Relaxed structures: MgZnO2

Biaxial strain was applied to MgZnO2 in the (0001) plane. Positive strain is tensile. The atoms and the rest of the lattice relaxed, so that the only stress is the imposed one.

MgZnO2 (P3m1), -1.5% biaxial strain in the (0001) plane, relaxed in PBE (VASP):
{"group": "P3m1", "cell": {"a": 3.25, "c": 5.284}, "sites": [["Mg", "1a", 0, 0, 0.4973], ["O", "1a", 0, 0, 0.8748], ["O", "1c", "2/3", "1/3", 0.3836], ["Zn", "1c", "2/3", "1/3", 0.0048]]}

MgZnO2 (P3m1), +1.5% biaxial strain in the (0001) plane, relaxed in PBE (VASP):
{"group": "P3m1", "cell": {"a": 3.349, "c": 5.122}, "sites": [["Mg", "1a", 0, 0, 0.4903], ["O", "1a", 0, 0, 0.883], ["O", "1c", "2/3", "1/3", 0.3904], ["Zn", "1c", "2/3", "1/3", 0.9968]]}

MgZnO2 (P3m1), +3% biaxial strain in the (0001) plane, relaxed in PBE (VASP):
{"group": "P3m1", "cell": {"a": 3.399, "c": 5.018}, "sites": [["Mg", "1a", 0, 0, 0.4857], ["O", "1a", 0, 0, 0.8882], ["O", "1c", "2/3", "1/3", 0.3949], ["Zn", "1c", "2/3", "1/3", 0.9918]]}

MgZnO2 (P3m1), +3% biaxial strain in the (0001) plane, other dimensions held, relaxed in PBE (VASP):
{"group": "P3m1", "cell": {"a": 3.399, "c": 5.208}, "sites": [["Mg", "1a", 0, 0, 0.4912], ["O", "1a", 0, 0, 0.8825], ["O", "1c", "2/3", "1/3", 0.3891], ["Zn", "1c", "2/3", "1/3", 0.9979]]}
